Crystal record: NbMnC (I-4m2)

The starting structure is that of Mo2N (I4_1/amd), with Mo replaced by equal parts of Nb and Mn and N replaced by C in one ordered arrangement.

Method
Structure relaxed by PBEsol in the program GPAW. Also run on that structure: r2SCAN (VASP) and PBE (Quantum ESPRESSO). Relaxed separately: the machine-learned potential PET-OMat-S.

Computing times, on virtual CPUs of a shared server
Method | k-points | One run
PBEsol (GPAW) | 13×13×13 | 2.9 min on 8 CPUs
PBE (Quantum ESPRESSO) | 13×13×13 | not given
r2SCAN (VASP) | 13×13×13 | not given
PET-OMat-S | n/a | under 1 s on 1 CPU
One run is the wall time to compute the 6-atom cell from scratch, at fixed geometry with those k-points, plus any analysis of its bands, orbitals and charges, which differs between methods.

A machine-learned potential finds that this structure, once disturbed, distorts and gains at least 36 meV per atom. The density of states is a broadened average over interpolated bands, and can be 20% or more from the value at the Fermi level itself. The formation energy's elemental references include diamond-cubic C and antiferromagnetic fcc Mn. The spins were started parallel, and another order may lie lower.

Properties
Property | Method and value
Formation energy (eV/atom) | PBEsol gives −0.083, PET-OMat-S gives −0.084
Spin moment per atom (μB) | PBEsol gives 0.66, r2SCAN gives 0.87, PBE gives 0.71
Volume per atom (Å³) | PBEsol gives 12.02, PET-OMat-S gives 12.61
Bulk modulus (GPa) | PET-OMat-S gives 132
Density of states at E_F (states/eV per atom) | PBEsol gives 0.71, r2SCAN gives 0.61, PBE gives 0.63

It has no band gap in PBEsol, and the states at the Fermi level are mainly Mn d and Nb d.

Stability
At 0 K, PET-OMat-S finds it unstable, with imaginary vibration in a supercell of 48 atoms (down to 72i cm⁻¹).

Structure
{"space_group": "I-4m2 (No. 119)", "abc_angstrom": [4.229, 4.229, 8.067], "angles": [90, 90, 90], "sites": [["C", "2d", 0.5, 0, 0.25], ["C", "2b", 0, 0, 0.5], ["Mn", "4f", 0.5, 0, 0.0069], ["Nb", "4e", 0, 0, 0.2485]]}